Crystal record: GaB3N2As2 (Imm2)

GaB3N2As2 was built from AlB3N2P2 (Imm2; itself made from BN by substitution) by replacing P by As, then replacing Al by Ga.

How was it computed?
VASP relaxed the cell in r2SCAN+D3(BJ), with PBE PAW potentials (B, N, Ga_d, As), a 520 eV cutoff, Gaussian smearing of 0.1 eV. A copy was also relaxed with PBE+D3(BJ) (VASP).

Computing times, on virtual CPUs of a shared server
Method | k-points | One run
r2SCAN+D3(BJ) (VASP) | 11×11×11 | 3.7 min on 4 CPUs
PBE+D3(BJ) (VASP) | 11×11×11 | 3.3 min on 2 CPUs
r2SCAN+rVV10 (VASP) | 11×11×11 | 7.2 min on 4 CPUs
One run is the wall time to compute the 8-atom cell from scratch, at fixed geometry with those k-points, plus any analysis of its bands, orbitals and charges, which differs between methods.

Where are the atoms?
The crystal is orthorhombic (Imm2). Its primitive cell in POSCAR format:
GaB3N2As2
1.0
-3.0795 0 0
0 0 -4.9853
1.5398 -8.0797 -2.4926
B N Ga As
3 2 1 2
Direct
0.239 0.7743 0.4779
0 0.3341 0
0.761 0.2522 0.5221
0 0.6175 0
0.5 0.1966 0
0.5 0.8212 0
0.6914 0.6439 0.3829
0.3086 0.0268 0.6172

Ga has 3 N at 1.84 to 1.87 Å.

What is known of its stability?
In r2SCAN+D3(BJ) it is unstable against its elements.

What does the calculation predict?
Band gap (eV): r2SCAN+D3(BJ) gives 0.45, PBE+D3(BJ) gives 0.14
Formation energy (eV/atom): r2SCAN+D3(BJ) gives 0.093, PBE+D3(BJ) gives 0.202
Volume per atom (Å³): r2SCAN+D3(BJ) gives 15.51, PBE+D3(BJ) gives 15.46
Harmonic-mean electron mass (m_e): r2SCAN+D3(BJ) gives 0.605

In r2SCAN+D3(BJ) the gap is indirect; the valence edge is mainly As p and B p; the conduction edge is mainly B p. The tight-binding model GFN1-xTB has no result, as it relaxes the crystal to another structure.